Tetragonal Sr2CdMoO6 from first principles

Sr2CdMoO6 was modelled from Sr2ZnMoO6 (I4/m) by replacing Zn by Cd.

Structure relaxed by HSE06 in our DFT code. Also run on that structure: TASK (VASP). Relaxed separately: r2SCAN (our DFT code) and the machine-learned potential SevenNet-0.

Computing times, on virtual CPUs of a shared AMD EPYC server
Method | k-points | One run
HSE06 (our DFT code) | 7×7×7 | 57 s on 6 CPUs
HSE06 (VASP) | 3×3×3 | not given
r2SCAN (our DFT code) | 7×7×7 | 46 s on 1 CPU
TASK (VASP) | 7×7×7 | not given
r2SCAN+D3(BJ) (our DFT code) | 7×7×7 | 36 s on 1 CPU
HSE12 (VASP) | 4×4×4 | not given
SevenNet-0 | n/a | under 1 s on 1 CPU
One run is the wall time to compute the 10-atom cell from scratch, at fixed geometry with those k-points, plus any analysis of its bands, orbitals and charges, which differs between methods. Semilocal runs correct the energies, forces and stresses of HSE06 (VASP) for a coarse k-mesh, and a single run's time leaves them out.

A machine-learned potential finds that this structure, once disturbed, distorts and gains at least 20 meV per atom. TASK is a meta-GGA for band gaps, whose exchange depends strongly on the kinetic energy density, with LDA correlation.

Tetragonal, I4/m (No. 87), with a = 5.710 Å, c = 8.286 Å
O 4e (0, 0, 0.270), 8h (0.210, 0.336, 0)
Cd 2a (0, 0, 0)
Sr 4d (0, 1/2, 1/4)
Mo 2b (0, 0, 1/2)

Sr has 8 O at 2.57 to 2.86 Å; Cd has 6 O at 2.24 to 2.27 Å; Mo has 6 O at 1.90 to 1.91 Å.

Property | Method and value
Band gap (eV) | HSE06 gives 3.82, r2SCAN gives 2.68, TASK gives 3.19
Formation energy (eV/atom) | HSE06 gives −2.275, r2SCAN gives −2.499
Volume per atom (Å³) | HSE06 gives 13.51, r2SCAN gives 13.56, SevenNet-0 gives 14.14
Harmonic-mean electron mass (m_e) | r2SCAN gives 2.653
Highest TO phonon at Γ (cm⁻¹) | SevenNet-0 gives 752

In HSE06 the gap is direct.

At 0 K, PBEsol in our DFT code finds it unstable, with imaginary vibration at the zone centre (down to 88i cm⁻¹).